Relaxed structures: La6CuAuAl6Si4

In La6CuAuAl6Si4, every Au atom was replaced by Zn, Pd or Ag. Each began in the structure of La6CuAuAl6Si4, and the atoms and the lattice relaxed within its symmetry.

La6ZnCuAl6Si4 (P-62m), relaxed in PBEsol (VASP):
{"group": "P-62m", "cell": {"a": 7.171, "c": 8.707}, "sites": [["Al", "6i", 0, 0.2339, 0.2549], ["Cu", "1b", 0, 0, 0.5], ["La", "3f", 0, 0.591, 0], ["La", "3g", 0, 0.5954, 0.5], ["Si", "4h", "1/3", "2/3", 0.2506], ["Zn", "1a", 0, 0, 0]]}

La6CuPdAl6Si4 (P-62m), relaxed in PBEsol (VASP):
{"group": "P-62m", "cell": {"a": 7.133, "c": 8.763}, "sites": [["Al", "6i", 0, 0.2304, 0.2494], ["Cu", "1b", 0, 0, 0.5], ["La", "3f", 0, 0.5868, 0], ["La", "3g", 0, 0.5904, 0.5], ["Pd", "1a", 0, 0, 0], ["Si", "4h", "1/3", "2/3", 0.2507]]}

La6CuAgAl6Si4 (P-62m), relaxed in PBEsol (VASP):
{"group": "P-62m", "cell": {"a": 7.161, "c": 8.789}, "sites": [["Ag", "1a", 0, 0, 0], ["Al", "6i", 0, 0.2333, 0.2554], ["Cu", "1b", 0, 0, 0.5], ["La", "3f", 0, 0.5823, 0], ["La", "3g", 0, 0.5927, 0.5], ["Si", "4h", "1/3", "2/3", 0.2513]]}
